Relaxed structures: NiAl5

In NiAl5, one Al atom in 40 (10-fold site) was replaced by Si or Sn. All runs used one cell of 48 atoms, in which the atoms and the lattice relaxed.

NiAl5 (I4/mcm), relaxed in PBEsol:
{"group": "I4/mcm", "cell": {"a": 6.166, "c": 9.759}, "sites": [["Al", "4c", 0, 0, 0], ["Al", "16l", 0.1543, 0.3457, 0.3565], ["Ni", "4a", 0, 0, 0.25]]}

NiAl5 (I4/mcm), relaxed in r2SCAN+SOC:
{"group": "I4/mcm", "cell": {"a": 6.172, "c": 9.748}, "sites": [["Al", "4c", 0, 0, 0], ["Al", "16l", 0.1544, 0.3456, 0.3561], ["Ni", "4a", 0, 0, 0.25]]}

NiAl5 (I4/mcm), relaxed in HSE06:
{"group": "I4/mcm", "cell": {"a": 6.189, "c": 9.743}, "sites": [["Al", "4c", 0, 0, 0], ["Al", "16l", 0.1542, 0.3458, 0.3562], ["Ni", "4a", 0, 0, 0.25]]}

Si substituting for Al (10-fold site) in NiAl5 (I4/mcm), 1 in 40, relaxed in r2SCAN:
{"group": "I4/m", "cell": {"a": 8.714, "c": 19.479}, "sites": [["Al", "2b", 0, 0, 0.5], ["Al", "4c", 0, 0.5, 0], ["Al", "4d", 0, 0.5, 0.25], ["Al", "4e", 0, 0, 0.2493], ["Al", "16i", 0.0951, 0.7512, 0.0709], ["Al", "16i", 0.0954, 0.2496, 0.1776], ["Al", "16i", 0.0961, 0.7499, 0.4282], ["Al", "16i", 0.0961, 0.2498, 0.3218], ["Ni", "4e", 0, 0, 0.1225], ["Ni", "4e", 0, 0, 0.3751], ["Ni", "8g", 0, 0.5, 0.125], ["Si", "2a", 0, 0, 0]]}

Si substituting for Al (10-fold site) in NiAl5 (I4/mcm), 1 in 40, relaxed in PBEsol:
{"group": "I4/m", "cell": {"a": 8.705, "c": 19.506}, "sites": [["Al", "2b", 0, 0, 0.5], ["Al", "4c", 0, 0.5, 0], ["Al", "4d", 0, 0.5, 0.25], ["Al", "4e", 0, 0, 0.2493], ["Al", "16i", 0.0952, 0.7513, 0.0707], ["Al", "16i", 0.0954, 0.2497, 0.1778], ["Al", "16i", 0.0959, 0.75, 0.4284], ["Al", "16i", 0.0962, 0.2498, 0.3216], ["Ni", "4e", 0, 0, 0.1227], ["Ni", "4e", 0, 0, 0.375], ["Ni", "8g", 0, 0.5, 0.1249], ["Si", "2a", 0, 0, 0]]}

Si substituting for Al (10-fold site) in NiAl5 (I4/mcm), 1 in 40, relaxed in r2SCAN+SOC:
{"group": "I4/m", "cell": {"a": 8.714, "c": 19.481}, "sites": [["Al", "2b", 0, 0, 0.5], ["Al", "4c", 0, 0.5, 0], ["Al", "4d", 0, 0.5, 0.25], ["Al", "4e", 0, 0, 0.2493], ["Al", "16i", 0.0951, 0.7512, 0.0709], ["Al", "16i", 0.0954, 0.2496, 0.1776], ["Al", "16i", 0.0961, 0.7499, 0.4282], ["Al", "16i", 0.0961, 0.2498, 0.3218], ["Ni", "4e", 0, 0, 0.1226], ["Ni", "4e", 0, 0, 0.3751], ["Ni", "8g", 0, 0.5, 0.125], ["Si", "2a", 0, 0, 0]]}

Si substituting for Al (10-fold site) in NiAl5 (I4/mcm), 1 in 40, relaxed in HSE06:
{"group": "I4/m", "cell": {"a": 8.734, "c": 19.486}, "sites": [["Al", "2b", 0, 0, 0.5], ["Al", "4c", 0, 0.5, 0], ["Al", "4d", 0, 0.5, 0.25], ["Al", "4e", 0, 0, 0.2491], ["Al", "16i", 0.0954, 0.7512, 0.0709], ["Al", "16i", 0.0957, 0.2498, 0.1775], ["Al", "16i", 0.0961, 0.75, 0.4282], ["Al", "16i", 0.0962, 0.2496, 0.3216], ["Ni", "4e", 0, 0, 0.1223], ["Ni", "4e", 0, 0, 0.375], ["Ni", "8g", 0, 0.5, 0.125], ["Si", "2a", 0, 0, 0]]}

Sn substituting for Al (10-fold site) in NiAl5 (I4/mcm), 1 in 40, relaxed in r2SCAN:
{"group": "I4/m", "cell": {"a": 8.751, "c": 19.663}, "sites": [["Al", "2b", 0, 0, 0.5], ["Al", "4c", 0, 0.5, 0], ["Al", "4d", 0, 0.5, 0.25], ["Al", "4e", 0, 0, 0.2501], ["Al", "16i", 0.0932, 0.2482, 0.321], ["Al", "16i", 0.0945, 0.7502, 0.428], ["Al", "16i", 0.0973, 0.2504, 0.1783], ["Al", "16i", 0.1005, 0.7419, 0.0747], ["Ni", "4e", 0, 0, 0.1288], ["Ni", "4e", 0, 0, 0.3753], ["Ni", "8g", 0, 0.5, 0.1257], ["Sn", "2a", 0, 0, 0]]}

Sn substituting for Al (10-fold site) in NiAl5 (I4/mcm), 1 in 40, relaxed in PBEsol:
{"group": "I4/m", "cell": {"a": 8.74, "c": 19.683}, "sites": [["Al", "2b", 0, 0, 0.5], ["Al", "4c", 0, 0.5, 0], ["Al", "4d", 0, 0.5, 0.25], ["Al", "4e", 0, 0, 0.2503], ["Al", "16i", 0.0934, 0.2485, 0.3209], ["Al", "16i", 0.0948, 0.75, 0.4283], ["Al", "16i", 0.0971, 0.2502, 0.1786], ["Al", "16i", 0.1001, 0.7424, 0.0744], ["Ni", "4e", 0, 0, 0.1289], ["Ni", "4e", 0, 0, 0.3753], ["Ni", "8g", 0, 0.5, 0.1257], ["Sn", "2a", 0, 0, 0]]}

Sn substituting for Al (10-fold site) in NiAl5 (I4/mcm), 1 in 40, relaxed in r2SCAN+SOC:
{"group": "I4/m", "cell": {"a": 8.75, "c": 19.665}, "sites": [["Al", "2b", 0, 0, 0.5], ["Al", "4c", 0, 0.5, 0], ["Al", "4d", 0, 0.5, 0.25], ["Al", "4e", 0, 0, 0.2501], ["Al", "16i", 0.0932, 0.2482, 0.321], ["Al", "16i", 0.0945, 0.7502, 0.428], ["Al", "16i", 0.0972, 0.2504, 0.1783], ["Al", "16i", 0.1005, 0.742, 0.0747], ["Ni", "4e", 0, 0, 0.1288], ["Ni", "4e", 0, 0, 0.3753], ["Ni", "8g", 0, 0.5, 0.1257], ["Sn", "2a", 0, 0, 0]]}

Sn substituting for Al (10-fold site) in NiAl5 (I4/mcm), 1 in 40, relaxed in HSE06:
{"group": "I4/m", "cell": {"a": 8.769, "c": 19.668}, "sites": [["Al", "2b", 0, 0, 0.5], ["Al", "4c", 0, 0.5, 0], ["Al", "4d", 0, 0.5, 0.25], ["Al", "4e", 0, 0, 0.2502], ["Al", "16i", 0.0934, 0.2483, 0.321], ["Al", "16i", 0.0951, 0.7502, 0.4281], ["Al", "16i", 0.0972, 0.2503, 0.1784], ["Al", "16i", 0.1003, 0.742, 0.0746], ["Ni", "4e", 0, 0, 0.1289], ["Ni", "4e", 0, 0, 0.3753], ["Ni", "8g", 0, 0.5, 0.1257], ["Sn", "2a", 0, 0, 0]]}
